Relaxed structures: Li2AgPd

Films of Li2AgPd with (110) faces were cut to different thicknesses. Each has the bulk's composition, and bare surfaces. The in-plane lattice was held at the bulk's, and all atoms relaxed.

Li2AgPd (Fm-3m), relaxed in LDA (GPAW):
{"group": "Fm-3m", "cell": {"a": 5.936}, "sites": [["Ag", "4a", 0, 0, 0], ["Li", "8c", 0.25, 0.25, 0.25], ["Pd", "4b", 0, 0, 0.5]]}

The (110) surface of Li2AgPd (Fm-3m), 4.2 Å film, relaxed in LDA (GPAW):
8
Lattice="4.197 0 0 0 5.9355 0 0 0 15.0927" pbc="T T F"
Li 0 1.422 6.131
Li 0 4.513 6.131
Ag 2.099 2.968 6.668
Pd 2.099 0 6.803
Pd 0 2.968 8.289
Ag 0 0 8.425
Li 2.099 1.545 8.961
Li 2.099 4.39 8.961

The (110) surface of Li2AgPd (Fm-3m), 6.3 Å film, relaxed in LDA (GPAW):
12
Lattice="4.197 0 0 0 5.9355 0 0 0 17.1854" pbc="T T F"
Li 0 1.427 6.218
Li 0 4.508 6.218
Ag 2.099 2.968 6.642
Pd 2.099 0 6.662
Ag 0 0 8.593
Li 2.099 1.464 8.593
Pd 0 2.968 8.593
Li 2.099 4.471 8.593
Pd 2.099 0 10.523
Ag 2.099 2.968 10.544
Li 0 1.427 10.968
Li 0 4.508 10.968

The (110) surface of Li2AgPd (Fm-3m), 8.4 Å film, relaxed in LDA (GPAW):
16
Lattice="4.197 0 0 0 5.9355 0 0 0 19.2781" pbc="T T F"
Li 0 1.433 6.094
Li 0 4.503 6.094
Ag 2.099 2.968 6.646
Pd 2.099 0 6.685
Ag 0 0 8.444
Pd 0 2.968 8.414
Li 2.099 1.479 8.719
Li 2.099 4.456 8.719
Li 0 1.489 10.559
Li 0 4.447 10.559
Ag 2.099 2.968 10.834
Pd 2.099 0 10.864
Ag 0 0 12.632
Pd 0 2.968 12.593
Li 2.099 1.535 13.184
Li 2.099 4.4 13.184
